Relaxed structures: SnTe

Biaxial strain was applied to SnTe in the (001) plane. Positive strain is tensile. The atoms and the rest of the lattice relaxed, so that the only stress is the imposed one.

SnTe (Fm-3m), -3% biaxial strain in the (001) plane, relaxed in PBEsol (VASP):
{"group": "I4/mmm", "cell": {"a": 4.312, "c": 6.288}, "sites": [["Sn", "2a", 0, 0, 0], ["Te", "2b", 0, 0, 0.5]]}

SnTe (Fm-3m), -3% biaxial strain in the (001) plane, relaxed in PBE (Quantum ESPRESSO):
{"group": "I4/mmm", "cell": {"a": 4.392, "c": 6.402}, "sites": [["Sn", "2a", 0, 0, 0], ["Te", "2b", 0, 0, 0.5]]}

SnTe (Fm-3m), -3% biaxial strain in the (001) plane, relaxed in r2SCAN (VASP):
{"group": "I4/mmm", "cell": {"a": 4.37, "c": 6.375}, "sites": [["Sn", "2a", 0, 0, 0], ["Te", "2b", 0, 0, 0.5]]}

SnTe (Fm-3m), -1.5% biaxial strain in the (001) plane, relaxed in PBEsol (VASP):
{"group": "I4/mmm", "cell": {"a": 4.378, "c": 6.287}, "sites": [["Sn", "2a", 0, 0, 0], ["Te", "2b", 0, 0, 0.5]]}

SnTe (Fm-3m), -1.5% biaxial strain in the (001) plane, relaxed in PBE (Quantum ESPRESSO):
{"group": "I4/mmm", "cell": {"a": 4.46, "c": 6.405}, "sites": [["Sn", "2a", 0, 0, 0], ["Te", "2b", 0, 0, 0.5]]}

SnTe (Fm-3m), -1.5% biaxial strain in the (001) plane, relaxed in r2SCAN (VASP):
{"group": "I4/mmm", "cell": {"a": 4.437, "c": 6.373}, "sites": [["Sn", "2a", 0, 0, 0], ["Te", "2b", 0, 0, 0.5]]}

SnTe (Fm-3m), +1.5% biaxial strain in the (001) plane, relaxed in PBEsol (VASP):
{"group": "I4/mmm", "cell": {"a": 4.512, "c": 6.285}, "sites": [["Sn", "2a", 0, 0, 0], ["Te", "2b", 0, 0, 0.5]]}

SnTe (Fm-3m), +1.5% biaxial strain in the (001) plane, relaxed in PBE (Quantum ESPRESSO):
{"group": "I4/mmm", "cell": {"a": 4.595, "c": 6.391}, "sites": [["Sn", "2a", 0, 0, 0], ["Te", "2b", 0, 0, 0.5]]}

SnTe (Fm-3m), +1.5% biaxial strain in the (001) plane, relaxed in r2SCAN (VASP):
{"group": "I4/mmm", "cell": {"a": 4.572, "c": 6.368}, "sites": [["Sn", "2a", 0, 0, 0], ["Te", "2b", 0, 0, 0.5]]}

SnTe (Fm-3m), +3% biaxial strain in the (001) plane, relaxed in PBEsol (VASP):
{"group": "I4/mmm", "cell": {"a": 4.578, "c": 6.283}, "sites": [["Sn", "2a", 0, 0, 0], ["Te", "2b", 0, 0, 0.5]]}

SnTe (Fm-3m), +3% biaxial strain in the (001) plane, relaxed in PBE (Quantum ESPRESSO):
{"group": "I4/mmm", "cell": {"a": 4.663, "c": 6.39}, "sites": [["Sn", "2a", 0, 0, 0], ["Te", "2b", 0, 0, 0.5]]}

SnTe (Fm-3m), +3% biaxial strain in the (001) plane, relaxed in r2SCAN (VASP):
{"group": "I4/mmm", "cell": {"a": 4.64, "c": 6.363}, "sites": [["Sn", "2a", 0, 0, 0], ["Te", "2b", 0, 0, 0.5]]}

SnTe (Fm-3m), +3% biaxial strain in the (001) plane, other dimensions held, relaxed in PBEsol (VASP):
{"group": "I4/mmm", "cell": {"a": 4.578, "c": 6.286}, "sites": [["Sn", "2a", 0, 0, 0], ["Te", "2b", 0, 0, 0.5]]}

SnTe (Fm-3m), +3% biaxial strain in the (001) plane, other dimensions held, relaxed in PBE (Quantum ESPRESSO):
{"group": "I4/mmm", "cell": {"a": 4.663, "c": 6.403}, "sites": [["Sn", "2a", 0, 0, 0], ["Te", "2b", 0, 0, 0.5]]}

SnTe (Fm-3m), +3% biaxial strain in the (001) plane, other dimensions held, relaxed in r2SCAN (VASP):
{"group": "I4/mmm", "cell": {"a": 4.64, "c": 6.371}, "sites": [["Sn", "2a", 0, 0, 0], ["Te", "2b", 0, 0, 0.5]]}
